Relaxed structures: Co3Ag

In Co3Ag, one Ag atom in 9 was replaced by Mg, Zn or Au. All runs used one cell of 36 atoms, in which the atoms and the lattice relaxed.

Co3Ag (P-6m2), spin-polarized, relaxed in r2SCAN:
{"group": "P-6m2", "cell": {"a": 2.614, "c": 8.472}, "sites": [["Ag", "1d", "1/3", "2/3", 0.5], ["Co", "1c", "1/3", "2/3", 0], ["Co", "2i", "2/3", "1/3", 0.2239]]}

Mg substituting for Ag in Co3Ag (P-6m2), 1 in 9, spin-polarized, relaxed in r2SCAN (doubtful: the cells may differ in a second way, such as a distortion that only some of them made, so their differences needn't come from the stated change):
{"group": "P-6m2", "cell": {"a": 7.832, "c": 8.486}, "sites": [["Ag", "1d", "1/3", "2/3", 0.5], ["Ag", "1f", "2/3", "1/3", 0.5], ["Ag", "6m", 0.0001, 0.3307, 0.5], ["Co", "1a", 0, 0, 0], ["Co", "1c", "1/3", "2/3", 0], ["Co", "1e", "2/3", "1/3", 0], ["Co", "6l", 0.3433, 0.0062, 0], ["Co", "6n", 0.22, 0.4401, 0.2221], ["Co", "6n", 0.2219, 0.1109, 0.2226], ["Co", "6n", 0.5556, 0.1113, 0.228], ["Mg", "1b", 0, 0, 0.5]]}

Mg substituting for Ag in Co3Ag (P-6m2), 1 in 9, spin-polarized, relaxed in PBEsol:
{"group": "P-6m2", "cell": {"a": 7.711, "c": 8.388}, "sites": [["Ag", "1d", "1/3", "2/3", 0.5], ["Ag", "1f", "2/3", "1/3", 0.5], ["Ag", "6m", 0.3308, 0.0001, 0.5], ["Co", "1a", 0, 0, 0], ["Co", "1c", "1/3", "2/3", 0], ["Co", "1e", "2/3", "1/3", 0], ["Co", "6l", 0.0005, 0.3341, 0], ["Co", "6n", 0.2216, 0.4433, 0.2259], ["Co", "6n", 0.2232, 0.1116, 0.2247], ["Co", "6n", 0.5556, 0.1112, 0.2256], ["Mg", "1b", 0, 0, 0.5]]}

Zn substituting for Ag in Co3Ag (P-6m2), 1 in 9, spin-polarized, relaxed in r2SCAN (doubtful: the cells may differ in a second way, such as a distortion that only some of them made, so their differences needn't come from the stated change):
{"group": "P-6m2", "cell": {"a": 7.813, "c": 8.461}, "sites": [["Ag", "1d", "1/3", "2/3", 0.5], ["Ag", "1f", "2/3", "1/3", 0.5], ["Ag", "6m", 0.0003, 0.3302, 0.5], ["Co", "1a", 0, 0, 0], ["Co", "1c", "1/3", "2/3", 0], ["Co", "1e", "2/3", "1/3", 0], ["Co", "6l", 0.333, 0.0073, 0], ["Co", "6n", 0.2166, 0.1083, 0.231], ["Co", "6n", 0.222, 0.444, 0.2206], ["Co", "6n", 0.5543, 0.1087, 0.2242], ["Zn", "1b", 0, 0, 0.5]]}

Zn substituting for Ag in Co3Ag (P-6m2), 1 in 9, spin-polarized, relaxed in PBEsol:
{"group": "P-6m2", "cell": {"a": 7.699, "c": 8.364}, "sites": [["Ag", "1d", "1/3", "2/3", 0.5], ["Ag", "1f", "2/3", "1/3", 0.5], ["Ag", "6m", 0.0001, 0.3299, 0.5], ["Co", "1a", 0, 0, 0], ["Co", "1c", "1/3", "2/3", 0], ["Co", "1e", "2/3", "1/3", 0], ["Co", "6l", 0.333, 0.001, 0], ["Co", "6n", 0.2199, 0.1099, 0.228], ["Co", "6n", 0.2222, 0.4445, 0.2252], ["Co", "6n", 0.5554, 0.1107, 0.2258], ["Zn", "1b", 0, 0, 0.5]]}

Au substituting for Ag in Co3Ag (P-6m2), 1 in 9, spin-polarized, relaxed in r2SCAN (doubtful: the cells may differ in a second way, such as a distortion that only some of them made, so their differences needn't come from the stated change):
{"group": "P-6m2", "cell": {"a": 7.874, "c": 8.452}, "sites": [["Ag", "1d", "1/3", "2/3", 0.5], ["Ag", "1f", "2/3", "1/3", 0.5], ["Ag", "6m", 0, 0.3348, 0.5], ["Au", "1b", 0, 0, 0.5], ["Co", "1a", 0, 0, 0], ["Co", "1c", "1/3", "2/3", 0], ["Co", "1e", "2/3", "1/3", 0], ["Co", "6l", 0.3243, 0.0003, 0], ["Co", "6n", 0.2213, 0.1107, 0.2287], ["Co", "6n", 0.2236, 0.4472, 0.2233], ["Co", "6n", 0.5531, 0.1062, 0.219]]}

Au substituting for Ag in Co3Ag (P-6m2), 1 in 9, spin-polarized, relaxed in PBEsol:
{"group": "P-6m2", "cell": {"a": 7.749, "c": 8.366}, "sites": [["Ag", "1d", "1/3", "2/3", 0.5], ["Ag", "1f", "2/3", "1/3", 0.5], ["Ag", "6m", 0, 0.3346, 0.5], ["Au", "1b", 0, 0, 0.5], ["Co", "1a", 0, 0, 0], ["Co", "1c", "1/3", "2/3", 0], ["Co", "1e", "2/3", "1/3", 0], ["Co", "6l", 0.333, 0.0003, 0], ["Co", "6n", 0.2218, 0.1109, 0.2262], ["Co", "6n", 0.2226, 0.4451, 0.2247], ["Co", "6n", 0.5555, 0.1111, 0.2248]]}
